Trigonal Bi3TeSe2 from first principles

The starting structure is that of BiSe (P-3m1), with 1/3 of the Se replaced by Te in one ordered arrangement.

Method
The geometry is from PBE+D3(BJ) (GPAW, 500 eV cutoff) under symmetry constraints. Values from the machine-learned potential PET-OMat-S+D3(BJ) follow a separate relaxation.

Computing times, on virtual CPUs of a shared server
Method | k-points | One run
PBE+D3(BJ) (GPAW) | 7×7×1 | 3.1 min on 2 CPUs
PET-OMat-S+D3(BJ) | n/a | under 1 s on 1 CPU
One run is the wall time to compute the 12-atom cell from scratch, at fixed geometry with those k-points, plus any analysis of its bands, orbitals and charges, which differs between methods.

Structure
data_Bi3TeSe2
_symmetry_space_group_name_H-M 'P-3m1'
_symmetry_Int_Tables_number 164
_cell_length_a 4.293
_cell_length_b 4.293
_cell_length_c 22.867
_cell_angle_alpha 90
_cell_angle_beta 90
_cell_angle_gamma 120
loop_
_atom_site_label
_atom_site_fract_x
_atom_site_fract_y
_atom_site_fract_z
Se1 0 0 0.3611
Se2 0.3333 0.6667 0.0502
Te1 0.6667 0.3333 0.2057
Bi1 0.6667 0.3333 0.462
Bi2 0.3333 0.6667 0.2947
Bi3 0 0 0.1147

Stability
At 0 K, PET-OMat-S+D3(BJ) finds no imaginary vibration in a supercell of 48 atoms.

Properties
Formation energy (eV/atom): PBE+D3(BJ) gives −0.265, PET-OMat-S+D3(BJ) gives −0.258
Volume per atom (Å³): PBE+D3(BJ) gives 30.42, PET-OMat-S+D3(BJ) gives 30.69
Bulk modulus (GPa): PET-OMat-S+D3(BJ) gives 39

It has no band gap in PBE+D3(BJ). The tight-binding model GFN1-xTB disagrees on the volume per atom, giving 28.12 Å³.